Relaxed structures: Ga3Te2Se

The amount of Sb in a sheet of Ga3Te2Se was varied, by putting it in place of one Te atom (site 4 of 4) in cells of 36, 24 and 12 atoms. In each cell the atoms and the in-plane lattice relaxed.

Sb substituting for Te (site 4 of 4) in a sheet of Ga3Te2Se, 8.33% Sb, spin-polarized, relaxed in PBEsol:
36
Lattice="-2.0103 11.6596 0 -10.2613 -7.7723 0 0 0 18.5184" pbc="T T F"
Te -6.012 -1.042 6.491
Te -6.693 2.848 6.505
Te -7.354 6.742 6.491
Sb -9.347 -3.613 7.095
Te -9.932 0.272 7.297
Te -10.607 4.191 7.297
Se -2.981 1.482 7.591
Se -3.652 5.378 7.591
Se -4.327 9.259 7.588
Ga -6.862 -3.184 7.833
Ga -7.388 0.712 7.904
Ga -8.063 4.628 7.904
Ga -4.052 -0.702 8.202
Ga -4.703 3.191 8.199
Ga -5.393 7.077 8.202
Ga -9.504 -5.529 8.92
Ga -10.136 -1.859 8.92
Ga -10.851 2.131 8.964
Ga -1.542 1.733 9.598
Ga -2.213 5.624 9.598
Ga -2.906 9.504 9.597
Ga -6.779 -3.17 10.27
Ga -7.466 0.697 10.33
Ga -8.141 4.616 10.33
Ga -4.114 -0.715 10.61
Ga -4.781 3.178 10.607
Ga -5.456 7.07 10.61
Te -8.022 -5.374 11.133
Te -8.688 -1.509 11.133
Se -1.728 -0.303 11.058
Te -9.344 2.391 11.136
Se -2.399 3.588 11.06
Se -3.07 7.48 11.058
Te -4.798 -2.828 12.023
Te -5.457 1.059 12.021
Te -6.127 4.948 12.021

Sb substituting for Te (site 4 of 4) in a sheet of Ga3Te2Se, 12.5% Sb, relaxed in PBEsol:
24
Lattice="-11.632 -0.0261 0 1.3258 -7.6922 0 0 0 18.5184" pbc="T T F"
Te -5.348 -4.88 6.49
Te -6.012 -1.04 6.492
Sb -9.34 -3.593 7.082
Te -8.628 -7.428 7.292
Se -1.638 -6.225 7.591
Se -2.301 -2.376 7.585
Ga -6.862 -3.165 7.841
Ga -6.078 -6.988 7.898
Ga -3.382 -4.54 8.198
Ga -4.046 -0.702 8.2
Ga -9.557 -5.498 8.957
Ga -10.183 -1.866 8.957
Ga -0.227 -5.982 9.612
Ga -0.888 -2.131 9.612
Ga -6.173 -7.005 10.322
Ga -6.796 -3.153 10.276
Ga -3.473 -4.555 10.606
Ga -4.133 -0.718 10.607
Te -8.06 -5.338 11.147
Se -1.091 -4.148 11.079
Te -8.718 -1.516 11.145
Se -1.751 -0.301 11.08
Te -4.168 -6.659 12.023
Te -4.825 -2.813 12.034

Sb substituting for Te (site 4 of 4) in a sheet of Ga3Te2Se, 25% Sb, relaxed in PBEsol:
12
Lattice="-11.4345 0.0163 0 0.6657 -3.8607 0 0 0 18.5184" pbc="T T F"
Te -5.966 -1.029 6.51
Sb -9.287 -3.589 7.162
Se -2.256 -2.377 7.564
Ga -6.765 -3.154 7.888
Ga -3.994 -0.689 8.198
Ga -9.902 -1.707 8.939
Ga -0.839 -2.132 9.566
Ga -6.689 -3.141 10.325
Ga -4.031 -0.695 10.609
Se -1.628 -0.281 11.045
Te -8.574 -1.478 11.206
Te -4.681 -2.795 12.051
